Crystal record: ZrGe2S2Se4 (C2)

ZrGe2S2Se4 was derived from SnPt2S2Se4 (C2; itself made from PtSe2 by substitution) by replacing Pt by Hf, then replacing Sn by Zr, then replacing Hf by Ge.

The geometry is from rVV10 (420 eV cutoff) under symmetry constraints. Values from r2SCAN+rVV10 follow a separate relaxation.

Computing times, on virtual CPUs of a shared AMD EPYC server
Method | k-points | One run
rVV10 | 6×6×6 | 2 min on 1 CPU
r2SCAN+rVV10 | 6×6×6 | 1.8 min on 1 CPU
HISS | 4×4×3 | 2.3 min on 2 CPUs
HSE06 | 6×6×6 | 1.9 min on 8 CPUs
One run is the wall time to compute the 9-atom cell from scratch, at fixed geometry with those k-points, plus any analysis of its bands, orbitals and charges, which differs between methods.

The formation energy's elemental references include the S8 molecule. The geometry comes from the rVV10 functional, which tends to make lattice constants too large, by up to about 3%. A review of the runs doubts the band gap from HSE06, as the result may owe much to the strain of another method's geometry.

data_ZrGe2S2Se4
_symmetry_space_group_name_H-M 'C2'
_symmetry_Int_Tables_number 5
_cell_length_a 6.499
_cell_length_b 11.278
_cell_length_c 5.877
_cell_angle_alpha 90
_cell_angle_beta 93.02
_cell_angle_gamma 90
loop_
_atom_site_label
_atom_site_fract_x
_atom_site_fract_y
_atom_site_fract_z
S1 0.1819 0.1712 0.2422
Se1 0.1694 0.4965 0.2635
Se2 0.1822 0.8282 0.2558
Zr1 0 0.0182 0
Ge1 0 0.3267 0
Ge2 0 0.6633 0

Zr has 2 S at 2.49 and 4 Se at 2.73 to 2.84 Å; Ge has 2 S at 2.51 to 2.57 and 4 Se at 2.62 to 2.66 Å.

Band gap (eV): rVV10 gives 0.00, r2SCAN+rVV10 gives 0.33
Formation energy (eV/atom): rVV10 gives −0.500, r2SCAN+rVV10 gives −0.622
Volume per atom (Å³): rVV10 gives 23.90, r2SCAN+rVV10 gives 23.68
Highest TO phonon at Γ (cm⁻¹): rVV10 gives 317, r2SCAN+rVV10 gives 342

It has no band gap in rVV10. It has none in HSE06 either.

At 0 K, rVV10 finds a vibration that is very soft or unstable.